Crystal record: Mn2Ru3Si3 (Pbam)

The starting structure is that of Ru5Si3 (Pbam), with the Ru on one of its sites replaced by Mn.

Method
VASP relaxed the atoms and the lattice in PBE, with PBE PAW potentials (Si, Mn_pv, Ru_pv), a 520 eV cutoff, Gaussian smearing of 0.1 eV and 5×3×7 k-points along the computed cell's own vectors. The spins are collinear and spin–orbit coupling is left out, so no moment has an orbital part. An atom's moment is the part within a sphere round it, so the atoms' moments needn't add up to the cell's. In a test, such moments on V to Ni lay typically 0.2 to 0.4 μB from measured ordered moments. In a test, a search of spin orders like the one below ended with antiparallel spins for three in four known antiferromagnets, and with parallel ones for seven in eight ferromagnets.

Computing times, on virtual CPUs of a shared Intel Xeon server
Method | k-points | Work | Runs | Total CPU time
PBE (VASP) | 5×3×7 | 1 cell of 16 atoms, relaxed | 5 | 79 min
A total includes any relaxation, mostly from another method's geometry, and further runs for band edges, spin states, other properties or references, whose cells and meshes can differ.

A machine-learned potential finds that the relaxed structure, once disturbed, distorts and gains about 5 meV per atom or more. The PBE formation energy is against the pure elements, each relaxed by the same method, and has no fitted corrections. In a test on known compounds, such values lay typically 0.05 eV per atom from measured enthalpies, and over 0.18 in one case of ten. It doesn't show whether the crystal is stable against other compounds.

Results
Property | Method and value
Net spin moment of the 16-atom cell | PBE gives 9.36 μB
Formation energy | PBE gives −0.354 eV/atom
Volume | PBE gives 12.82 Å³ per atom

In PBE the state given has parallel spins, and no gap or one of under 0.1 eV. Its spins started with sizes of 4 μB on Mn. The crystal was first relaxed from a start with parallel spins, and two other patterns of signs were then tried at that geometry. The first state is the one given. The nearest other had antiparallel spins that cancel, and lay 17 meV per atom of Mn above it. An order that wasn't tried may lie lower. The relaxation kept the symmetry of the atoms and their starting spins. Any distortions of under 0.02 Å were then averaged out.

Structure
The crystal is orthorhombic (Pbam). Its 16-atom cell in extended XYZ format, in Å:
16
Lattice="5.3072 0 0 0 9.951 0 0 0 3.8848" pbc="T T T"
Si 0 0 0
Si 2.654 4.976 0
Si 2.044 8.479 1.942
Si 3.263 1.472 1.942
Si 4.698 6.448 1.942
Si 0.61 3.503 1.942
Mn 1.787 6.023 1.942
Mn 3.52 3.929 1.942
Mn 4.441 8.904 1.942
Mn 0.866 1.047 1.942
Ru 0 4.976 0
Ru 2.654 0 0
Ru 0.791 7.709 0
Ru 4.516 2.242 0
Ru 3.445 7.218 0
Ru 1.863 2.733 0

Spin moments in μB, in the same order of atoms:
PBE: −0.06 −0.06 −0.04 −0.04 −0.04 −0.04 2.26 2.26 2.26 2.26 0.11 0.11 0.04 0.04 0.04 0.04